Relaxed structures: CaGa2

One point defect at a time was put into CaGa2: Ca vacancy; Ga vacancy; C interstitial. The perfect cell has 24 atoms. Its lattice was held, and the atoms relaxed.

CaGa2 (P63/mmc), relaxed in PBE (GPAW):
{"group": "P6_3/mmc", "cell": {"a": 4.519, "c": 7.382}, "sites": [["Ca", "2b", 0, 0, 0.25], ["Ga", "4f", "1/3", "2/3", 0.0435]]}

A neutral Ca vacancy in CaGa2 (P63/mmc), 24-atom cell, relaxed in PBE (GPAW):
{"group": "Fmm2", "cell": {"a": 9.039, "b": 14.764, "c": 15.656}, "sites": [["Ca", "4a", 0, 0, 0.6256], ["Ca", "8b", 0.25, 0.25, 0.373], ["Ca", "8c", 0, 0.2474, 0.1267], ["Ca", "8d", 0.2482, 0, 0.8749], ["Ga", "8c", 0, 0.0969, 0.9659], ["Ga", "8c", 0, 0.1048, 0.4584], ["Ga", "8c", 0, 0.1404, 0.7918], ["Ga", "8c", 0, 0.1438, 0.2916], ["Ga", "16e", 0.2392, 0.0963, 0.2045], ["Ga", "16e", 0.2497, 0.146, 0.0417]]}

A neutral Ga vacancy in CaGa2 (P63/mmc), 24-atom cell, relaxed in PBE (GPAW):
23
Lattice="-4.5194 0 -7.3821 4.5194 0 -7.3821 -4.5194 -7.8278 0" pbc="T T T"
Ca -4.519 -7.596 -12.991
Ca -2.445 -4.027 -12.991
Ga -2.226 -1.325 -11.472
Ga -4.519 -5.216 -11.025
Ga -2.243 -6.527 -10.75
Ga 0 -2.616 -10.818
Ca -2.212 -3.89 -9.213
Ca 0 -0.06 -9.245
Ga -6.792 -6.514 -7.692
Ga -2.247 -6.514 -7.692
Ga -4.519 -2.612 -7.652
Ga 0 -2.633 -7.647
Ga -4.519 -5.227 -7.079
Ga -2.257 -1.296 -7.046
Ga 2.257 -1.296 -7.046
Ca -2.074 -4.027 -5.609
Ca -4.519 -7.818 -5.543
Ga -4.519 -5.179 -4.105
Ga -2.294 -1.325 -4.09
Ga -2.277 -6.527 -3.368
Ga 0 -2.595 -3.369
Ca -2.308 -3.89 -1.831
Ca 0 -0.007 -1.836

A neutral C interstitial in CaGa2 (P63/mmc), 24-atom cell, relaxed in PBE (GPAW):
{"group": "C2/m", "cell": {"a": 9.039, "b": 14.764, "c": 9.039, "beta": 120.0}, "sites": [["C", "2b", 0, 0.5, 0], ["Ca", "4i", 0.0205, 0, 0.2963], ["Ca", "4i", 0.0246, 0.5, 0.2893], ["Ca", "8j", 0.0208, 0.2445, 0.7906], ["Ga", "8j", 0.1661, 0.3874, 0.0812], ["Ga", "8j", 0.1676, 0.0929, 0.0881], ["Ga", "8j", 0.1686, 0.3434, 0.5908], ["Ga", "8j", 0.1704, 0.1519, 0.5863]]}
